Relaxed structures: SrAlGe

Films of SrAlGe with (11-20) faces were cut to different thicknesses. Each has the bulk's composition, and bare surfaces. Indices refer to the conventional cell of the ordered crystal (P-6m2). The in-plane lattice was held at the bulk's, and all atoms relaxed.

SrAlGe (P-6m2), relaxed in PBE (VASP):
{"group": "P-6m2", "cell": {"a": 4.33, "c": 4.76}, "sites": [["Al", "1f", "2/3", "1/3", 0.5], ["Ge", "1d", "1/3", "2/3", 0.5], ["Sr", "1a", 0, 0, 0]]}

The (11-20) surface of SrAlGe (P-6m2), 4.3 Å film, relaxed in PBE (VASP):
6
Lattice="4.7596 0 0 0 7.4993 0 0 0 15.1649" pbc="T T F"
Al 2.38 6.35 6.36
Sr 0 3.607 6.52
Ge 2.38 1.292 6.723
Ge 2.38 5.042 8.442
Sr 0 7.357 8.645
Al 2.38 2.6 8.805

The (11-20) surface of SrAlGe (P-6m2), 6.5 Å film, relaxed in PBE (VASP):
9
Lattice="4.7596 0 0 0 7.4993 0 0 0 17.3297" pbc="T T F"
Ge 2.38 1.349 6.393
Sr 0 3.592 6.397
Al 2.38 6.379 6.534
Sr 0 0.01 8.665
Al 2.38 2.382 8.665
Ge 2.38 4.967 8.665
Al 2.38 6.379 10.796
Ge 2.38 1.349 10.937
Sr 0 3.592 10.933

The (11-20) surface of SrAlGe (P-6m2), 8.7 Å film, relaxed in PBE (VASP):
12
Lattice="4.7596 0 0 0 7.4993 0 0 0 19.4946" pbc="T T F"
Sr 0 3.6 6.331
Al 2.38 6.306 6.326
Ge 2.38 1.308 6.513
Ge 2.38 5.033 8.583
Sr 0 7.496 8.588
Al 2.38 2.504 8.68
Al 2.38 6.254 10.815
Ge 2.38 1.283 10.911
Sr 0 3.746 10.906
Ge 2.38 5.058 12.981
Al 2.38 2.556 13.168
Sr 0 7.35 13.164

The (11-20) surface of SrAlGe (P-6m2), 10.8 Å film, relaxed in PBE (VASP):
15
Lattice="4.7596 0 0 0 7.4993 0 0 0 21.6595" pbc="T T F"
Sr 0 3.594 6.274
Al 2.38 6.29 6.332
Ge 2.38 1.317 6.432
Al 2.38 2.49 8.612
Ge 2.38 5.033 8.604
Sr 0 7.492 8.566
Ge 2.38 1.287 10.83
Sr 0 3.768 10.83
Al 2.38 6.258 10.83
Al 2.38 2.49 13.047
Ge 2.38 5.033 13.056
Sr 0 7.492 13.094
Ge 2.38 1.317 15.228
Al 2.38 6.29 15.327
Sr 0 3.594 15.385
